Relaxed structures: CsBe2BO3F2

One point defect at a time was put into CsBe2BO3F2: F vacancy; Be interstitial; Cs interstitial. The perfect cell has 36 atoms. Its lattice was held, and the atoms relaxed.

A neutral F vacancy in CsBe2BO3F2 (R32), 36-atom cell, spin-polarized, relaxed in PBEsol (VASP):
{"group": "R3", "cell": {"a": 8.932, "c": 21.176}, "sites": [["B", "3a", 0, 0, 0.5044], ["B", "9b", 0.1662, 0.3334, 0.8373], ["Be", "3a", 0, 0, 0.1957], ["Be", "3a", 0, 0, 0.8141], ["Be", "9b", 0.0002, 0.4997, 0.1972], ["Be", "9b", 0.167, 0.8328, 0.1442], ["Cs", "3a", 0, 0, 0.0059], ["Cs", "9b", 0.0007, 0.501, 0.0033], ["F", "3a", 0, 0, 0.2684], ["F", "9b", 0.1666, 0.3341, 0.6033], ["F", "9b", 0.1673, 0.3366, 0.0716], ["O", "9b", 0.0002, 0.8458, 0.5044], ["O", "9b", 0.0123, 0.3338, 0.8377], ["O", "9b", 0.0127, 0.8341, 0.8378], ["O", "9b", 0.1667, 0.6794, 0.8361]]}

A neutral Be interstitial in CsBe2BO3F2 (R32), 36-atom cell, relaxed in PBEsol (VASP):
37
Lattice="5.1675 0 7.0509 2.5677 4.466 -7.0626 -2.5677 4.466 7.0626" pbc="T T T"
Be 2.572 4.47 -3.174
F 2.963 4.383 -1.673
Cs 0.364 4.904 -0.72
Cs 7.571 4.366 0.113
Cs 3.671 2.271 0.285
F 4.991 4.523 1.42
F 1.311 6.535 1.414
F 0.6 2.789 1.494
Be 5.124 4.508 2.958
Be 1.246 6.628 2.953
O 1.353 0.703 3.129
Be 1.121 2.333 3.098
O 5.203 2.893 3.425
O 2.534 3.077 3.405
O -0.157 7.351 3.375
O 2.519 7.556 3.435
O 6.393 5.284 3.548
B 2.532 4.462 3.559
O 1.334 5.135 3.647
O 3.723 5.146 3.618
Be 3.827 2.213 3.963
O -0.079 2.853 4.002
O 5.177 7.377 4.101
Be 3.717 6.696 4.231
Be -0.023 4.441 4.317
F 3.85 2.112 5.488
F 3.351 6.689 5.734
F -0.078 4.686 5.841
Cs 1.279 2.272 6.937
F 3.488 4.027 7.889
Be 4.183 3.046 8.737
B 3.8 2.294 10.419
B -0.042 4.452 10.375
O 1.184 5.12 10.415
B 3.826 6.67 10.539
Be 2.559 4.35 10.618
O 3.822 5.285 10.714

A neutral Cs interstitial in CsBe2BO3F2 (R32), 36-atom cell, spin-polarized, relaxed in PBEsol (VASP):
{"group": "R3", "cell": {"a": 8.932, "c": 21.176}, "sites": [["B", "3a", 0, 0, 0.4755], ["B", "9b", 0.1648, 0.3337, 0.8391], ["Be", "3a", 0, 0, 0.2025], ["Be", "3a", 0, 0, 0.8102], ["Be", "9b", 0.0012, 0.5057, 0.192], ["Be", "9b", 0.0083, 0.5055, 0.8126], ["Cs", "3a", 0, 0, 0.6134], ["Cs", "3a", 0, 0, 0.9924], ["Cs", "9b", 0.0452, 0.5287, 0.0261], ["F", "3a", 0, 0, 0.2753], ["F", "3a", 0, 0, 0.7379], ["F", "9b", 0.0406, 0.5144, 0.7404], ["F", "9b", 0.1531, 0.8129, 0.5987], ["O", "9b", 0.0001, 0.3438, 0.5056], ["O", "9b", 0.0014, 0.8431, 0.4943], ["O", "9b", 0.0151, 0.8351, 0.8338], ["O", "9b", 0.1675, 0.681, 0.844]]}
